Crystal record: BaAlSb2O8 (P-3m1)

BaAlSb2O8 was built from BaAlP2O8 (P-3m1) by replacing P by Sb.

Our DFT code relaxed the cell in r2SCAN, with our DFT code's soft PAW datasets, plane waves to 500 eV, Gaussian smearing of 0.1 eV. A copy was also relaxed with the hybrid HSE06 (our DFT code), the machine-learned potential MACE-MPA-0 and LDA (VASP).

Computing times, on virtual CPUs of a shared AMD EPYC server
Method | k-points | One run
r2SCAN (our DFT code) | 7×7×4 | 48 s on 1 CPU
r2SCAN (VASP) | 7×7×4 | not given
LDA (VASP) | 7×7×4 | not given
r2SCAN+D4 (our DFT code) | 7×7×4 | 35 s on 2 CPUs
SCAN+rVV10 (VASP) | 7×7×4 | not given
HSE06 (our DFT code) | 7×7×4 | 36 s on 6 CPUs
MACE-MPA-0 | n/a | under 1 s on 1 CPU
One run is the wall time to compute the 12-atom cell from scratch, at fixed geometry with those k-points, plus any analysis of its bands, orbitals and charges, which differs between methods.

A machine-learned potential finds that this structure, once disturbed, distorts and gains at least 116 meV per atom. HSE06 tends to make a metal's bands too wide and its moments too large, so a GGA is often nearer to measurement. The density of states is a broadened average over interpolated bands, and can be 20% or more from the value at the Fermi level itself.

Formation energy (eV/atom): r2SCAN gives −1.818, HSE06 gives −1.613, MACE-MPA-0 gives −1.849, LDA gives −1.984
Volume per atom (Å³): r2SCAN gives 16.49, HSE06 gives 16.53, MACE-MPA-0 gives 17.41, LDA gives 15.93
Density of states within 0.4 eV of E_F (states/eV per atom): r2SCAN gives 0.77, HSE06 gives 0.60, LDA gives 0.78
Highest phonon at Γ (cm⁻¹): r2SCAN gives 877, HSE06 gives 886, MACE-MPA-0 gives 804

It has no band gap in r2SCAN, and the states at the Fermi level are mainly O p. It has none in HSE06 either.

At 0 K, r2SCAN finds it unstable, with imaginary vibration at the zone centre (down to 77i cm⁻¹).

The crystal is trigonal (P-3m1). Its primitive cell in extended XYZ format, in Å:
12
Lattice="5.6461 0 0 -2.823 4.8897 0 0 0 7.1678" pbc="T T T"
O 0 3.26 0.044
O 2.823 1.63 7.124
O -1.554 4.157 2.413
O 4.377 0.732 4.754
O 0 1.465 2.413
O 2.823 3.425 4.754
O 1.554 4.157 2.413
O 1.269 0.732 4.754
Al 0 0 3.584
Sb 0 3.26 1.916
Sb 2.823 1.63 5.252
Ba 0 0 0